Monoclinic LuHTeSe from first principles

This crystal was derived from YHSe2 (P21/m) by replacing 50% of the Se by Te in an ordered pattern, then replacing Y by Lu.

Method
The geometry is from HSE06+D3 (VASP, 520 eV cutoff) under symmetry constraints. Values from r2SCAN+D3(BJ) (our DFT code) follow a separate relaxation.

Computing times, on virtual CPUs of a shared AMD EPYC server
Method | k-points | One run
HSE06+D3 (VASP) | 2×3×2 | not given
r2SCAN+D3(BJ) (our DFT code) | 4×6×3 | 66 s on 1 CPU
r2SCAN (VASP) | 4×6×3 | not given
One run is the wall time to compute the 8-atom cell from scratch, at fixed geometry with those k-points, plus any analysis of its bands, orbitals and charges, which differs between methods. Semilocal runs correct the energies, forces and stresses of HSE06+D3 (VASP) for a coarse k-mesh, and a single run's time leaves them out.

Spin-orbit coupling is left out of the properties listed below, though the crystal holds Te. HSE06+D3 (VASP): In tests on layered crystals, this functional mostly had a layer's own lattice within 1%, but put the layers 2 to 3% too far apart. The HSE06+D3 k-mesh is coarse, which can put its gap about 0.1 eV off.

Properties
Band gap (eV): HSE06+D3 gives 1.65, r2SCAN+D3(BJ) gives 1.14
Formation energy (eV/atom): r2SCAN+D3(BJ) gives −1.070
Volume per atom (Å³): HSE06+D3 gives 26.47, r2SCAN+D3(BJ) gives 25.70

In HSE06+D3 the gap is indirect; the valence edge is mainly Te p and Se p. LDA in the program VASP disagrees on the band gap, giving 0.29 eV. Local-orbital vdW-DF-cx in the program SIESTA disagrees on the band gap, giving 0.59 eV. Local-orbital rev-vdW-DF2 in the program CP2K has no result, as its relaxation didn't settle in 14 steps. The hybrid M08-SO in the program VASP has no result, as it failed a test of convergence.

Stability
At 0 K, HSE06+D3 finds no imaginary vibration at the zone centre.

Structure
data_LuHTeSe
_symmetry_space_group_name_H-M 'Pm'
_symmetry_Int_Tables_number 6
_cell_length_a 5.784
_cell_length_b 4.18
_cell_length_c 8.763
_cell_angle_alpha 90
_cell_angle_beta 91.43
_cell_angle_gamma 90
loop_
_atom_site_label
_atom_site_fract_x
_atom_site_fract_y
_atom_site_fract_z
H1 0.0208 0.5 0.886
H2 0.0064 0 0.1205
Te1 0.7411 0.5 0.3699
Se1 0.2495 0 0.6003
Te2 0.7335 0.5 0.8714
Se2 0.2566 0 0.1536
Lu1 0.2416 0.5 0.376
Lu2 0.7504 0 0.6224